Relaxed structures: SnGeSSe3

Biaxial strain was applied to SnGeSSe3 in the (100) plane. Positive strain is tensile. Indices refer to the conventional cell of the ordered crystal (P21/m). The atoms and the rest of the lattice relaxed, so that the only stress is the imposed one.

SnGeSSe3 (P21/m), relaxed in rev-vdW-DF2 (VASP):
{"group": "P2_1/m", "cell": {"a": 6.03, "b": 3.707, "c": 12.813, "beta": 90.23}, "sites": [["Ge", "2e", 0.0002, 0.75, 0.3778], ["S", "2e", 0.2389, 0.25, 0.7793], ["Se", "2e", 0.2492, 0.75, 0.543], ["Se", "2e", 0.2574, 0.25, 0.3023], ["Se", "2e", 0.2689, 0.75, 0.0426], ["Sn", "2e", 0.0049, 0.75, 0.8697]]}

SnGeSSe3 (P21/m), relaxed in optPBE-vdW (VASP):
{"group": "P2_1/m", "cell": {"a": 6.26, "b": 3.747, "c": 12.944, "beta": 90.21}, "sites": [["Ge", "2e", 0.0024, 0.75, 0.3776], ["S", "2e", 0.2265, 0.25, 0.7799], ["Se", "2e", 0.2404, 0.75, 0.5439], ["Se", "2e", 0.2527, 0.25, 0.3025], ["Se", "2e", 0.2615, 0.75, 0.0407], ["Sn", "2e", 0.0002, 0.25, 0.1302]]}

SnGeSSe3 (P21/m), +1.5% biaxial strain in the (100) plane, relaxed in HSE06+D3 (VASP):
{"group": "P2_1/m", "cell": {"a": 6.229, "b": 3.714, "c": 12.82, "beta": 90.29}, "sites": [["Ge", "2e", 0.0063, 0.75, 0.3781], ["S", "2e", 0.2134, 0.25, 0.7791], ["Se", "2e", 0.2305, 0.75, 0.5444], ["Se", "2e", 0.2485, 0.25, 0.3035], ["Se", "2e", 0.2541, 0.75, 0.039], ["Sn", "2e", 0.0057, 0.25, 0.1307]]}

SnGeSSe3 (P21/m), +1.5% biaxial strain in the (100) plane, relaxed in rev-vdW-DF2 (VASP):
{"group": "P2_1/m", "cell": {"a": 5.923, "b": 3.763, "c": 13.005, "beta": 90.31}, "sites": [["Ge", "2e", 0.0005, 0.25, 0.6221], ["S", "2e", 0.2411, 0.25, 0.7793], ["Se", "2e", 0.2523, 0.75, 0.5427], ["Se", "2e", 0.2589, 0.25, 0.3025], ["Se", "2e", 0.2702, 0.75, 0.043], ["Sn", "2e", 0.0053, 0.75, 0.8693]]}

SnGeSSe3 (P21/m), +1.5% biaxial strain in the (100) plane, relaxed in r2SCAN+D3(BJ) (VASP):
{"group": "P2_1/m", "cell": {"a": 6.067, "b": 3.726, "c": 12.878, "beta": 90.21}, "sites": [["Ge", "2e", 0.0019, 0.75, 0.3779], ["S", "2e", 0.2275, 0.25, 0.7794], ["Se", "2e", 0.2406, 0.75, 0.5432], ["Se", "2e", 0.2522, 0.25, 0.3028], ["Se", "2e", 0.2608, 0.75, 0.0411], ["Sn", "2e", 0, 0.75, 0.8693]]}

SnGeSSe3 (P21/m), +1.5% biaxial strain in the (100) plane, relaxed in optPBE-vdW (VASP):
{"group": "P2_1/m", "cell": {"a": 6.159, "b": 3.803, "c": 13.14, "beta": 90.24}, "sites": [["Ge", "2e", 0.0024, 0.75, 0.3778], ["S", "2e", 0.2277, 0.25, 0.7797], ["Se", "2e", 0.2428, 0.75, 0.5436], ["Se", "2e", 0.2545, 0.25, 0.3026], ["Se", "2e", 0.2625, 0.75, 0.041], ["Sn", "2e", 0.0003, 0.25, 0.1306]]}

SnGeSSe3 (P21/m), +3% biaxial strain in the (100) plane, relaxed in HSE06+D3 (VASP):
{"group": "P2_1/m", "cell": {"a": 6.144, "b": 3.769, "c": 13.009, "beta": 90.28}, "sites": [["Ge", "2e", 0.0062, 0.75, 0.3782], ["S", "2e", 0.2135, 0.25, 0.7789], ["Se", "2e", 0.2317, 0.75, 0.544], ["Se", "2e", 0.2492, 0.25, 0.3035], ["Se", "2e", 0.254, 0.75, 0.0394], ["Sn", "2e", 0.006, 0.25, 0.131]]}

SnGeSSe3 (P21/m), +3% biaxial strain in the (100) plane, relaxed in rev-vdW-DF2 (VASP) (doubtful: it relaxed to a cell whose proportions differ from the given one's by over 8%):
{"group": "P2_1/m", "cell": {"a": 5.735, "b": 3.818, "c": 13.197, "beta": 90.32}, "sites": [["Ge", "2e", 0.0038, 0.25, 0.6223], ["S", "2e", 0.249, 0.25, 0.78], ["Se", "2e", 0.2602, 0.75, 0.5425], ["Se", "2e", 0.2616, 0.25, 0.3032], ["Se", "2e", 0.2747, 0.75, 0.0441], ["Sn", "2e", 0.0075, 0.75, 0.8692]]}

SnGeSSe3 (P21/m), +3% biaxial strain in the (100) plane, relaxed in r2SCAN+D3(BJ) (VASP):
{"group": "P2_1/m", "cell": {"a": 5.979, "b": 3.781, "c": 13.068, "beta": 90.22}, "sites": [["Ge", "2e", 0.0028, 0.75, 0.378], ["S", "2e", 0.2274, 0.25, 0.7792], ["Se", "2e", 0.242, 0.75, 0.5431], ["Se", "2e", 0.2541, 0.25, 0.3028], ["Se", "2e", 0.2613, 0.75, 0.0413], ["Sn", "2e", 0.0006, 0.25, 0.131]]}

SnGeSSe3 (P21/m), +3% biaxial strain in the (100) plane, relaxed in optPBE-vdW (VASP):
{"group": "P2_1/m", "cell": {"a": 6.038, "b": 3.86, "c": 13.334, "beta": 90.29}, "sites": [["Ge", "2e", 0.0024, 0.75, 0.3778], ["S", "2e", 0.2295, 0.25, 0.7797], ["Se", "2e", 0.246, 0.75, 0.5434], ["Se", "2e", 0.2571, 0.25, 0.3026], ["Se", "2e", 0.2644, 0.75, 0.0414], ["Sn", "2e", 0.0006, 0.25, 0.1309]]}

SnGeSSe3 (P21/m), +4.5% biaxial strain in the (100) plane, relaxed in HSE06+D3 (VASP):
{"group": "P2_1/m", "cell": {"a": 6.044, "b": 3.824, "c": 13.198, "beta": 90.3}, "sites": [["Ge", "2e", 0.0062, 0.75, 0.3783], ["S", "2e", 0.2141, 0.25, 0.7787], ["Se", "2e", 0.2333, 0.75, 0.5435], ["Se", "2e", 0.2504, 0.25, 0.3035], ["Se", "2e", 0.2544, 0.75, 0.0399], ["Sn", "2e", 0.0063, 0.25, 0.1314]]}

SnGeSSe3 (P21/m), +4.5% biaxial strain in the (100) plane, relaxed in rev-vdW-DF2 (VASP) (doubtful: it relaxed to a cell whose proportions differ from the given one's by over 8%):
{"group": "P2_1/m", "cell": {"a": 5.585, "b": 3.874, "c": 13.389, "beta": 90.11}, "sites": [["Ge", "2e", 0.0054, 0.25, 0.6225], ["S", "2e", 0.2534, 0.25, 0.7798], ["Se", "2e", 0.264, 0.25, 0.303], ["Se", "2e", 0.2653, 0.75, 0.5414], ["Se", "2e", 0.2781, 0.75, 0.044], ["Sn", "2e", 0.0079, 0.75, 0.8689]]}

SnGeSSe3 (P21/m), +4.5% biaxial strain in the (100) plane, relaxed in r2SCAN+D3(BJ) (VASP):
{"group": "P2_1/m", "cell": {"a": 5.872, "b": 3.836, "c": 13.259, "beta": 90.26}, "sites": [["Ge", "2e", 0.0028, 0.75, 0.3781], ["S", "2e", 0.2286, 0.25, 0.7792], ["Se", "2e", 0.2445, 0.75, 0.5428], ["Se", "2e", 0.2559, 0.25, 0.3028], ["Se", "2e", 0.2623, 0.75, 0.0418], ["Sn", "2e", 0.0008, 0.25, 0.1314]]}

SnGeSSe3 (P21/m), +4.5% biaxial strain in the (100) plane, relaxed in optPBE-vdW (VASP):
{"group": "P2_1/m", "cell": {"a": 5.834, "b": 3.916, "c": 13.528, "beta": 90.42}, "sites": [["Ge", "2e", 0.0007, 0.25, 0.6226], ["S", "2e", 0.2376, 0.25, 0.7804], ["Se", "2e", 0.2539, 0.75, 0.5431], ["Se", "2e", 0.2604, 0.25, 0.3031], ["Se", "2e", 0.2696, 0.75, 0.0426], ["Sn", "2e", 0.0015, 0.75, 0.8689]]}

SnGeSSe3 (P21/m), +4.5% biaxial strain in the (100) plane, other dimensions held, relaxed in HSE06+D3 (VASP):
{"group": "P2_1/m", "cell": {"a": 6.304, "b": 3.824, "c": 13.199, "beta": 90.32}, "sites": [["Ge", "2e", 0.0083, 0.75, 0.3783], ["S", "2e", 0.2019, 0.25, 0.7789], ["Se", "2e", 0.2232, 0.75, 0.5444], ["Se", "2e", 0.2437, 0.25, 0.3039], ["Se", "2e", 0.2458, 0.75, 0.0385], ["Sn", "2e", 0.0097, 0.25, 0.1313]]}

SnGeSSe3 (P21/m), +4.5% biaxial strain in the (100) plane, other dimensions held, relaxed in rev-vdW-DF2 (VASP):
{"group": "P2_1/m", "cell": {"a": 6.03, "b": 3.874, "c": 13.389, "beta": 90.24}, "sites": [["Ge", "2e", 0.0034, 0.75, 0.3779], ["S", "2e", 0.2245, 0.25, 0.7792], ["Se", "2e", 0.2438, 0.75, 0.5434], ["Se", "2e", 0.2567, 0.25, 0.3034], ["Se", "2e", 0.2627, 0.75, 0.0407], ["Sn", "2e", 0.0037, 0.25, 0.1313]]}

SnGeSSe3 (P21/m), +4.5% biaxial strain in the (100) plane, other dimensions held, relaxed in r2SCAN+D3(BJ) (VASP):
{"group": "P2_1/m", "cell": {"a": 6.144, "b": 3.836, "c": 13.259, "beta": 90.19}, "sites": [["Ge", "2e", 0.0049, 0.75, 0.3781], ["S", "2e", 0.2147, 0.25, 0.7792], ["Se", "2e", 0.2335, 0.75, 0.5436], ["Se", "2e", 0.2492, 0.25, 0.3033], ["Se", "2e", 0.2535, 0.75, 0.0399], ["Sn", "2e", 0.0056, 0.25, 0.1313]]}

SnGeSSe3 (P21/m), +4.5% biaxial strain in the (100) plane, other dimensions held, relaxed in optPBE-vdW (VASP):
{"group": "P2_1/m", "cell": {"a": 6.258, "b": 3.916, "c": 13.528, "beta": 90.23}, "sites": [["Ge", "2e", 0.0049, 0.75, 0.3778], ["S", "2e", 0.2144, 0.25, 0.7796], ["Se", "2e", 0.2355, 0.75, 0.544], ["Se", "2e", 0.251, 0.25, 0.3031], ["Se", "2e", 0.2548, 0.75, 0.0397], ["Sn", "2e", 0.0063, 0.25, 0.1313]]}
